Relaxed structures: Co3NiSe8

In Co3NiSe8, a fraction x of the Se atoms was replaced by S. Every composition used one cell of 12 atoms with 8 of these sites, and the atoms and the lattice relaxed.

Co3NiSe8 (C2/m), relaxed in rVV10:
{"group": "C2/m", "cell": {"a": 10.29, "b": 7.123, "c": 8.021, "beta": 129.78}, "sites": [["Co", "2b", 0, 0.5, 0], ["Co", "4f", 0.25, 0.25, 0.5], ["Ni", "2a", 0, 0, 0], ["Se", "4i", 0.0447, 0.5, 0.3344], ["Se", "4i", 0.0469, 0, 0.3382], ["Se", "8j", 0.2055, 0.2529, 0.1681]]}

Co3NiSe7S (Cm), relaxed in rVV10:
{"group": "Cm", "cell": {"a": 10.25, "b": 7.056, "c": 7.977, "beta": 129.76}, "sites": [["Co", "2a", 0.0005, 0.5, 0.9994], ["Co", "4b", 0.249, 0.2574, 0.5043], ["Ni", "2a", 0.4941, 0.5, 0.9931], ["S", "2a", 0.2218, 0.5, 0.6647], ["Se", "2a", 0.2102, 0, 0.6681], ["Se", "2a", 0.2844, 0, 0.3354], ["Se", "2a", 0.2897, 0.5, 0.3306], ["Se", "4b", 0.0393, 0.2531, 0.83], ["Se", "4b", 0.4613, 0.2458, 0.1701]]}

Co3NiSe4S4 (C2/m), relaxed in rVV10:
{"group": "C2/m", "cell": {"a": 10.064, "b": 6.862, "c": 7.847, "beta": 129.77}, "sites": [["Co", "2b", 0, 0.5, 0], ["Co", "4f", 0.25, 0.25, 0.5], ["Ni", "2a", 0, 0, 0], ["S", "8j", 0.0217, 0.2518, 0.8265], ["Se", "4i", 0.1966, 0.5, 0.6619], ["Se", "4i", 0.2009, 0, 0.6686]]}

Co3NiSe2S6 (C2/m), relaxed in rVV10:
{"group": "C2/m", "cell": {"a": 9.893, "b": 6.829, "c": 7.671, "beta": 129.5}, "sites": [["Co", "2b", 0, 0.5, 0], ["Co", "4f", 0.25, 0.25, 0.5], ["Ni", "2a", 0, 0, 0], ["S", "4i", 0.2155, 0.5, 0.664], ["S", "8j", 0.0283, 0.2538, 0.8279], ["Se", "4i", 0.1975, 0, 0.6687]]}

Co3NiS8 (C2/m), relaxed in rVV10:
{"group": "C2/m", "cell": {"a": 9.605, "b": 6.761, "c": 7.544, "beta": 129.21}, "sites": [["Co", "2b", 0, 0.5, 0], ["Co", "4f", 0.25, 0.25, 0.5], ["Ni", "2a", 0, 0, 0], ["S", "4i", 0.0461, 0.5, 0.3358], ["S", "4i", 0.0476, 0, 0.3388], ["S", "8j", 0.2042, 0.2525, 0.1669]]}
